VAsCl (P3m1)

The starting structure is that of VSe2 (P-3m1), with Se replaced by equal parts of As and Cl in one ordered arrangement.

The geometry is from PBE+D3(BJ) (VASP, 500 eV cutoff) under symmetry constraints. Single-point runs followed with r2SCAN (VASP), LDA (GPAW) and all-electron LDA (VWN) (FLEUR).

Computing times, on virtual CPUs of a shared server
Method | k-points | One run
PBE+D3(BJ) (VASP) | 14×14×6 | not given
LDA (VWN) (FLEUR) | 14×14×6 | 8.9 min on 2 CPUs
r2SCAN (VASP) | 14×14×6 | not given
One run is the wall time to compute the 3-atom cell from scratch, at fixed geometry with those k-points, plus any analysis of its bands, orbitals and charges, which differs between methods.

The density of states is a broadened average over interpolated bands, and can be 20% or more from the value at the Fermi level itself. The orbitals' densities at the program's own Fermi level add up to more than the PBE+D3(BJ) density of states. Two such values in three are over 10% too low, and some by half. The Fermi velocity is from interpolated bands, which at times puts it 10 to 20% too low. Bulk VAsCl was computed with parallel spins. At its relaxed geometry under PBE+D3(BJ), the lower of two antiparallel starts ends within 15 meV per magnetic atom, so the true order is left open.

{"space_group": "P3m1 (No. 156)", "abc_angstrom": [3.067, 3.067, 6.607], "angles": [90, 90, 120], "sites": [["Cl", "1b", 0.3333, 0.6667, 0.2502], ["V", "1a", 0, 0, 0.0166], ["As", "1c", 0.6667, 0.3333, 0.7332]]}

Property | Method and value
Formation energy (eV/atom) | PBE+D3(BJ) gives −0.509
Spin moment per atom (μB) | PBE+D3(BJ) gives 0.32, r2SCAN gives 0.40, LDA gives 0.29, LDA (VWN) gives 0.23
Volume per atom (Å³) | PBE+D3(BJ) gives 17.94
Density of states at E_F (states/eV per atom) | PBE+D3(BJ) gives 0.55, r2SCAN gives 0.35, LDA gives 0.80, LDA (VWN) gives 0.98
Mean Fermi velocity (10⁵ m/s) | PBE+D3(BJ) gives 1.5, r2SCAN gives 2.2, LDA gives 1.4, LDA (VWN) gives 1.3

It has no band gap in PBE+D3(BJ), and the states at the Fermi level are mainly V d. Local-orbital LDA in the program CP2K disagrees on the formation energy, giving −0.663 eV/atom.